Relaxed structures: SrMnGe

Films of SrMnGe with (100) faces were cut to different thicknesses. Each has the bulk's composition, and bare surfaces. The in-plane lattice was held at the bulk's, and all atoms relaxed.

The (100) surface of SrMnGe (P4/nmm), 4.0 Å film, spin-polarized, relaxed in PBEsol:
6
Lattice="3.9728 0 0 0 9.0206 0 0 0 14.9845" pbc="T T F"
Ge 0 1.35 6.294
Sr 0 6.429 6.605
Mn 1.986 0.093 6.655
Mn 0 8.927 8.33
Sr 1.986 2.592 8.379
Ge 1.986 7.671 8.691

The (100) surface of SrMnGe (P4/nmm), 6.0 Å film, spin-polarized, relaxed in PBEsol:
9
Lattice="3.9728 0 0 0 9.0206 0 0 0 16.9689" pbc="T T F"
Sr 0 6.824 6.06
Ge 0 1.184 6.57
Mn 1.986 0.023 7.137
Sr 1.986 2.924 8.484
Ge 1.986 6.972 8.484
Mn 0 8.705 8.484
Mn 1.986 0.023 9.832
Ge 0 1.184 10.399
Sr 0 6.824 10.909

The (100) surface of SrMnGe (P4/nmm), 7.9 Å film, spin-polarized, relaxed in PBEsol:
12
Lattice="3.9728 0 0 0 9.0206 0 0 0 18.9534" pbc="T T F"
Sr 0 6.95 6.331
Ge 0 1.106 6.767
Mn 1.986 0.084 7.447
Sr 1.986 3.177 8.106
Ge 1.986 7.121 8.792
Mn 0 8.744 8.9
Mn 1.986 0.276 10.054
Ge 0 1.9 10.162
Sr 0 5.844 10.848
Mn 0 8.936 11.506
Ge 1.986 7.915 12.186
Sr 1.986 2.071 12.622

The (100) surface of SrMnGe (P4/nmm), 9.9 Å film, spin-polarized, relaxed in PBEsol:
15
Lattice="3.9728 0 0 0 9.0206 0 0 0 20.9379" pbc="T T F"
Sr 0 6.809 6.364
Ge 0 1.081 6.572
Mn 1.986 0.042 7.09
Sr 1.986 2.834 8.301
Ge 1.986 7.383 8.745
Mn 0 8.908 8.809
Mn 1.986 0.117 10.469
Ge 0 1.654 10.469
Sr 0 5.839 10.469
Mn 0 8.908 12.129
Ge 1.986 7.383 12.193
Sr 1.986 2.834 12.637
Mn 1.986 0.042 13.848
Ge 0 1.081 14.366
Sr 0 6.809 14.574
